Relaxed structures: MgZnSiO4

A uniaxial stress strained MgZnSiO4 along [010]. Positive strain is tensile. Indices refer to the conventional cell of the ordered crystal (C2/m). On the hexagonal axes of the simpler crystal in which Mg and Zn aren't told apart, [010] is of the type <11-20>. The atoms and the rest of the lattice relaxed, so that the only stress is the imposed one.

MgZnSiO4 (C2/m), -1% uniaxial strain along [010], relaxed in r2SCAN (VASP):
{"group": "C2/m", "cell": {"a": 10.345, "b": 5.884, "c": 4.811, "beta": 90.25}, "sites": [["Mg", "4f", 0.25, 0.25, 0.5], ["O", "4i", 0.169, 0.5, 0.7356], ["O", "4i", 0.1908, 0, 0.7726], ["O", "8j", 0.0946, 0.2785, 0.2186], ["Si", "4i", 0.1663, 0.5, 0.0714], ["Zn", "2a", 0, 0, 0], ["Zn", "2d", 0, 0.5, 0.5]]}

MgZnSiO4 (C2/m), -1% uniaxial strain along [010], relaxed in PBE (VASP):
{"group": "C2/m", "cell": {"a": 10.512, "b": 5.975, "c": 4.859, "beta": 90.24}, "sites": [["Mg", "4f", 0.25, 0.25, 0.5], ["O", "4i", 0.1694, 0.5, 0.7361], ["O", "4i", 0.1922, 0, 0.7719], ["O", "8j", 0.0947, 0.2793, 0.2185], ["Si", "4i", 0.166, 0.5, 0.0718], ["Zn", "2a", 0, 0, 0], ["Zn", "2d", 0, 0.5, 0.5]]}

MgZnSiO4 (C2/m), -2% uniaxial strain along [010], relaxed in r2SCAN (VASP):
{"group": "C2/m", "cell": {"a": 10.419, "b": 5.825, "c": 4.814, "beta": 90.48}, "sites": [["Mg", "4f", 0.25, 0.25, 0.5], ["O", "4i", 0.168, 0.5, 0.7356], ["O", "4i", 0.1931, 0, 0.7725], ["O", "8j", 0.0939, 0.2766, 0.2186], ["Si", "4i", 0.1651, 0.5, 0.0712], ["Zn", "2a", 0, 0, 0], ["Zn", "2d", 0, 0.5, 0.5]]}

MgZnSiO4 (C2/m), -2% uniaxial strain along [010], relaxed in PBE (VASP):
{"group": "C2/m", "cell": {"a": 10.602, "b": 5.914, "c": 4.861, "beta": 90.56}, "sites": [["Mg", "4f", 0.25, 0.25, 0.5], ["O", "4i", 0.1682, 0.5, 0.7361], ["O", "4i", 0.195, 0, 0.7713], ["O", "8j", 0.0939, 0.2772, 0.2182], ["Si", "4i", 0.1644, 0.5, 0.0717], ["Zn", "2a", 0, 0, 0], ["Zn", "2d", 0, 0.5, 0.5]]}

MgZnSiO4 (C2/m), -3% uniaxial strain along [010], relaxed in r2SCAN (VASP):
{"group": "C2/m", "cell": {"a": 10.497, "b": 5.765, "c": 4.817, "beta": 90.67}, "sites": [["Mg", "4f", 0.25, 0.25, 0.5], ["O", "4i", 0.167, 0.5, 0.7357], ["O", "4i", 0.1953, 0, 0.7727], ["O", "8j", 0.0933, 0.2747, 0.2187], ["Si", "4i", 0.1639, 0.5, 0.071], ["Zn", "2a", 0, 0, 0], ["Zn", "2d", 0, 0.5, 0.5]]}

MgZnSiO4 (C2/m), -3% uniaxial strain along [010], relaxed in PBE (VASP):
{"group": "C2/m", "cell": {"a": 10.694, "b": 5.854, "c": 4.863, "beta": 90.82}, "sites": [["Mg", "4f", 0.25, 0.25, 0.5], ["O", "4i", 0.167, 0.5, 0.736], ["O", "4i", 0.1977, 0, 0.7712], ["O", "8j", 0.0931, 0.2752, 0.218], ["Si", "4i", 0.163, 0.5, 0.0715], ["Zn", "2a", 0, 0, 0], ["Zn", "2d", 0, 0.5, 0.5]]}

MgZnSiO4 (C2/m), -3% uniaxial strain along [010], other dimensions held, relaxed in r2SCAN (VASP):
{"group": "C2/m", "cell": {"a": 10.274, "b": 5.765, "c": 4.807, "beta": 90.01}, "sites": [["Mg", "4f", 0.25, 0.25, 0.5], ["O", "4i", 0.1684, 0.5, 0.264], ["O", "4i", 0.1908, 0, 0.2265], ["O", "8j", 0.094, 0.2751, 0.7802], ["Si", "4i", 0.166, 0.5, 0.9289], ["Zn", "2a", 0, 0, 0], ["Zn", "2d", 0, 0.5, 0.5]]}

MgZnSiO4 (C2/m), -3% uniaxial strain along [010], other dimensions held, relaxed in PBE (VASP):
{"group": "C2/m", "cell": {"a": 10.429, "b": 5.854, "c": 4.857, "beta": 90.12}, "sites": [["Mg", "4f", 0.25, 0.25, 0.5], ["O", "4i", 0.1689, 0.5, 0.2635], ["O", "4i", 0.1919, 0, 0.2269], ["O", "8j", 0.0941, 0.2758, 0.7804], ["Si", "4i", 0.1658, 0.5, 0.9285], ["Zn", "2a", 0, 0, 0], ["Zn", "2d", 0, 0.5, 0.5]]}
